Crystal record: CuMn3O2F6 (P21/c)

The starting structure is that of LiFe3O2F6 (P21/c), with Fe replaced by Mn, and Li replaced by Cu.

VASP relaxed the atoms and the lattice in PBE+U, with PBE PAW potentials (O, F, Mn_pv, Cu), a 520 eV cutoff, Gaussian smearing of 0.05 eV, U = 3.9 eV on Mn d and 4×5×2 k-points along the computed cell's own vectors. r2SCAN was run once at that geometry, with no U, from the same starting spins. The spins are collinear and spin–orbit coupling is left out, so no moment has an orbital part. An atom's moment is the part within a sphere round it, so the atoms' moments needn't add up to the cell's. In a test, such moments on V to Ni lay typically 0.2 to 0.4 μB from measured ordered moments. In a test, a search of spin orders like the one below ended with antiparallel spins for three in four known antiferromagnets, and with parallel ones for seven in eight ferromagnets.

Computing times, on virtual CPUs of a shared server
Method | k-points | Work | Runs | Total CPU time
PBE+U (VASP) | 4×5×2 | 1 cell of 24 atoms, relaxed | 6 | 5.3 h
r2SCAN (VASP) | 4×5×2 | 1 cell of 24 atoms, fixed geometry | 1 | 85 min
A total includes any relaxation, mostly from another method's geometry, and further runs for band edges, spin states, other properties or references, whose cells and meshes can differ.

In a metal, r2SCAN tends to overstate moments. The PBE+U formation energy is against the pure elements, each relaxed by the same method but with no U on Mn. It includes the fitted corrections of Wang et al. (2021) that the Materials Project uses: −0.687 eV for each O, −0.462 eV for each F and −1.668 eV for each Mn. In a test on known compounds, such values lay typically 0.05 eV per atom from measured enthalpies, and over 0.18 in one case of ten. It doesn't show whether the crystal is stable against other compounds.

The crystal is monoclinic (P21/c). Its 24-atom cell in POSCAR format:
CuMn3O2F6
1.0
5.5776 0 -0.0843
0 4.7269 0
-1.1665 0 11.0507
O F Mn Cu
4 12 6 2
Direct
0.5147 0.1602 0.6743
0.4853 0.6602 0.8257
0.5147 0.3398 0.1743
0.4853 0.8398 0.3257
0.7255 0.6665 0.5714
0.2105 0.7921 0.5684
0.0156 0.2534 0.6931
0.9844 0.7534 0.8069
0.7895 0.2921 0.9316
0.2745 0.1665 0.9286
0.7255 0.8335 0.0714
0.2105 0.7079 0.0684
0.0156 0.2466 0.1931
0.9844 0.7466 0.3069
0.7895 0.2079 0.4316
0.2745 0.3335 0.4286
0.5 0 0.5
0.7261 0.4582 0.7465
0.2739 0.9582 0.7535
0.5 0.5 0
0.7261 0.0418 0.2465
0.2739 0.5418 0.2535
0 0.5 0.5
0 0 0

Spin moments in μB, in the same order of atoms:
PBE+U: −0.17 −0.17 −0.17 −0.17 0.08 0.08 0.00 0.00 0.08 0.08 0.08 0.08 0.00 0.00 0.08 0.08 4.43 4.13 4.13 4.43 4.13 4.13 0.66 0.66
r2SCAN: −0.08 −0.08 −0.08 −0.08 0.09 0.10 0.02 0.02 0.10 0.09 0.09 0.10 0.02 0.02 0.10 0.09 4.30 4.02 4.02 4.30 4.02 4.02 0.72 0.72

Property | Method and value
Net spin moment of the 24-atom cell | PBE+U gives 27.47 μB, r2SCAN gives 27.56 μB
Formation energy | PBE+U gives −2.353 eV/atom
Volume | PBE+U gives 12.12 Å³ per atom

In PBE+U the state given has parallel spins, and no gap or one of under 0.1 eV. Its spins started with sizes of 5 μB on Mn and 1 μB on Cu. The crystal was first relaxed from a start with parallel spins, and two other patterns of signs were then tried at that geometry. The first state is the one given. The nearest other had antiparallel spins that cancel, and lay 31 meV per atom of Cu or Mn above it. An order that wasn't tried may lie lower. The relaxation kept the symmetry of the atoms and their starting spins. Any distortions of under 0.02 Å were then averaged out.